Relaxed structures: TaAl3

The amount of Be in TaAl3 was varied, by putting it in place of one Al atom (site 1 of 2) in cells of 36, 20 and 8 atoms. In each cell the atoms and the lattice relaxed.

TaAl3 (I4/mmm), relaxed in vdW-DF3-opt2 (Quantum ESPRESSO):
{"group": "I4/mmm", "cell": {"a": 3.854, "c": 8.561}, "sites": [["Al", "2b", 0, 0, 0.5], ["Al", "4d", 0, 0.5, 0.25], ["Ta", "2a", 0, 0, 0]]}

TaAl3 (I4/mmm), relaxed in MS2 (GPAW):
{"group": "I4/mmm", "cell": {"a": 3.833, "c": 8.516}, "sites": [["Al", "2b", 0, 0, 0.5], ["Al", "4d", 0, 0.5, 0.25], ["Ta", "2a", 0, 0, 0]]}

Be substituting for Al (site 1 of 2) in TaAl3 (I4/mmm), 3.7% Be, relaxed in r2SCAN (our DFT code):
{"group": "I4/mmm", "cell": {"a": 11.455, "c": 8.509}, "sites": [["Al", "4d", 0, 0.5, 0.25], ["Al", "8h", 0.167, 0.167, 0], ["Al", "8j", 0, 0.3325, 0.5], ["Al", "16k", 0.1668, 0.3332, 0.25], ["Al", "16n", 0, 0.1647, 0.2527], ["Be", "2b", 0, 0, 0.5], ["Ta", "2a", 0, 0, 0], ["Ta", "8h", 0.1647, 0.1647, 0.5], ["Ta", "8i", 0, 0.3336, 0]]}

Be substituting for Al (site 1 of 2) in TaAl3 (I4/mmm), 3.7% Be, relaxed in PBEsol (our DFT code):
{"group": "I4/mmm", "cell": {"a": 11.434, "c": 8.503}, "sites": [["Al", "4d", 0, 0.5, 0.25], ["Al", "8h", 0.1671, 0.1671, 0], ["Al", "8j", 0, 0.3326, 0.5], ["Al", "16k", 0.1668, 0.3332, 0.25], ["Al", "16n", 0, 0.1646, 0.2528], ["Be", "2b", 0, 0, 0.5], ["Ta", "2a", 0, 0, 0], ["Ta", "8h", 0.1645, 0.1645, 0.5], ["Ta", "8i", 0, 0.3336, 0]]}

Be substituting for Al (site 1 of 2) in TaAl3 (I4/mmm), 3.7% Be, relaxed in vdW-DF3-opt2 (Quantum ESPRESSO):
{"group": "I4/mmm", "cell": {"a": 11.507, "c": 8.561}, "sites": [["Al", "4d", 0, 0.5, 0.25], ["Al", "8h", 0.1671, 0.1671, 0], ["Al", "8j", 0, 0.3326, 0.5], ["Al", "16k", 0.1668, 0.3332, 0.25], ["Al", "16n", 0, 0.1645, 0.253], ["Be", "2b", 0, 0, 0.5], ["Ta", "2a", 0, 0, 0], ["Ta", "8h", 0.1644, 0.1644, 0.5], ["Ta", "8i", 0, 0.3336, 0]]}

Be substituting for Al (site 1 of 2) in TaAl3 (I4/mmm), 3.7% Be, relaxed in HSE06 (our DFT code):
{"group": "I4/mmm", "cell": {"a": 11.453, "c": 8.531}, "sites": [["Al", "4d", 0, 0.5, 0.25], ["Al", "8h", 0.167, 0.167, 0], ["Al", "8j", 0, 0.3326, 0.5], ["Al", "16k", 0.1668, 0.3332, 0.25], ["Al", "16n", 0, 0.1646, 0.253], ["Be", "2b", 0, 0, 0.5], ["Ta", "2a", 0, 0, 0], ["Ta", "8h", 0.1647, 0.1647, 0.5], ["Ta", "8i", 0, 0.3336, 0]]}

Be substituting for Al (site 1 of 2) in TaAl3 (I4/mmm), 6.67% Be, relaxed in r2SCAN (our DFT code):
{"group": "I4/m", "cell": {"a": 8.506, "c": 8.513}, "sites": [["Al", "4d", 0, 0.5, 0.25], ["Al", "8h", 0.099, 0.6997, 0], ["Al", "16i", 0.0996, 0.198, 0.2526], ["Be", "2b", 0, 0, 0.5], ["Ta", "2a", 0, 0, 0], ["Ta", "8h", 0.0987, 0.7039, 0.5]]}

Be substituting for Al (site 1 of 2) in TaAl3 (I4/mmm), 6.67% Be, relaxed in PBEsol (our DFT code):
{"group": "I4/m", "cell": {"a": 8.49, "c": 8.506}, "sites": [["Al", "4d", 0, 0.5, 0.25], ["Al", "8h", 0.0987, 0.6997, 0], ["Al", "16i", 0.0996, 0.1978, 0.2528], ["Be", "2b", 0, 0, 0.5], ["Ta", "2a", 0, 0, 0], ["Ta", "8h", 0.0986, 0.7043, 0.5]]}

Be substituting for Al (site 1 of 2) in TaAl3 (I4/mmm), 6.67% Be, relaxed in vdW-DF3-opt2 (Quantum ESPRESSO):
{"group": "I4/m", "cell": {"a": 8.542, "c": 8.563}, "sites": [["Al", "4d", 0, 0.5, 0.25], ["Al", "8h", 0.0986, 0.6997, 0], ["Al", "16i", 0.0995, 0.1978, 0.2529], ["Be", "2b", 0, 0, 0.5], ["Ta", "2a", 0, 0, 0], ["Ta", "8h", 0.0985, 0.7046, 0.5]]}

Be substituting for Al (site 1 of 2) in TaAl3 (I4/mmm), 6.67% Be, relaxed in HSE06 (our DFT code):
{"group": "I4/m", "cell": {"a": 8.504, "c": 8.535}, "sites": [["Al", "4d", 0, 0.5, 0.25], ["Al", "8h", 0.0989, 0.6998, 0], ["Al", "16i", 0.0995, 0.1978, 0.2529], ["Be", "2b", 0, 0, 0.5], ["Ta", "2a", 0, 0, 0], ["Ta", "8h", 0.0986, 0.7039, 0.5]]}

Be substituting for Al (site 1 of 2) in TaAl3 (I4/mmm), 16.7% Be, relaxed in r2SCAN (our DFT code):
8
Lattice="-1.8775 1.8775 -4.2619 1.8775 -1.8775 -4.2619 -3.7569 -3.7569 0" pbc="T T T"
Ta -1.878 -1.878 -4.262
Al 0 0 -4.262
Al -1.867 -3.745 -2.131
Al -3.745 -1.867 -2.131
Al -0.012 -1.89 -2.131
Al -1.89 -0.012 -2.131
Be -1.878 -1.878 0
Ta 0 0 0

Be substituting for Al (site 1 of 2) in TaAl3 (I4/mmm), 16.7% Be, relaxed in PBEsol (our DFT code):
8
Lattice="-1.8738 1.8738 -4.2549 1.8738 -1.8738 -4.2549 -3.7495 -3.7495 0" pbc="T T T"
Ta -1.875 -1.875 -4.255
Al 0 0 -4.255
Al -1.863 -3.736 -2.127
Al -3.736 -1.863 -2.127
Al -0.013 -1.887 -2.127
Al -1.887 -0.013 -2.127
Be -1.875 -1.875 0
Ta 0 0 0

Be substituting for Al (site 1 of 2) in TaAl3 (I4/mmm), 16.7% Be, relaxed in vdW-DF3-opt2 (Quantum ESPRESSO):
8
Lattice="-1.884 1.884 -4.2827 1.884 -1.884 -4.2827 -3.7703 -3.7703 0" pbc="T T T"
Ta -1.885 -1.885 -4.283
Al 0 0 -4.283
Al -1.873 -3.757 -2.141
Al -3.757 -1.873 -2.141
Al -0.014 -1.898 -2.141
Al -1.898 -0.014 -2.141
Be -1.885 -1.885 0
Ta 0 0 0

Be substituting for Al (site 1 of 2) in TaAl3 (I4/mmm), 16.7% Be, relaxed in MS2 (GPAW):
8
Lattice="-1.8759 1.8759 -4.2611 1.8759 -1.8759 -4.2611 -3.7537 -3.7537 0" pbc="T T T"
Ta -1.877 -1.877 -4.261
Al 0 0 -4.261
Al -1.864 -3.74 -2.131
Al -3.74 -1.864 -2.131
Al -0.013 -1.889 -2.131
Al -1.889 -0.013 -2.131
Be -1.877 -1.877 0
Ta 0 0 0

Be substituting for Al (site 1 of 2) in TaAl3 (I4/mmm), 16.7% Be, relaxed in HSE06 (our DFT code):
8
Lattice="-1.8763 1.8763 -4.2735 1.8763 -1.8763 -4.2735 -3.7547 -3.7547 0" pbc="T T T"
Ta -1.877 -1.877 -4.274
Al 0 0 -4.274
Al -1.866 -3.742 -2.137
Al -3.742 -1.866 -2.137
Al -0.013 -1.889 -2.137
Al -1.889 -0.013 -2.137
Be -1.877 -1.877 0
Ta 0 0 0
